Relaxed structures: Pt3AgCu4

In Pt3AgCu4, every Cu atom was replaced by Ni, Ru or Rh. Each began in the structure of Pt3AgCu4, and the atoms and the lattice relaxed within its symmetry.

Pt3AgRu4 (P2/m), held on the lattice of Pt3AgCu4, relaxed in PBEsol (GPAW):
{"group": "P2/m", "cell": {"a": 5.415, "b": 2.73, "c": 7.339, "beta": 90.39}, "sites": [["Ag", "1e", 0.5, 0.5, 0], ["Pt", "1b", 0, 0.5, 0], ["Pt", "2m", 0.25, 0, 0.2598], ["Ru", "1f", 0, 0.5, 0.5], ["Ru", "1h", 0.5, 0.5, 0.5], ["Ru", "2m", 0.2436, 0, 0.7371]]}
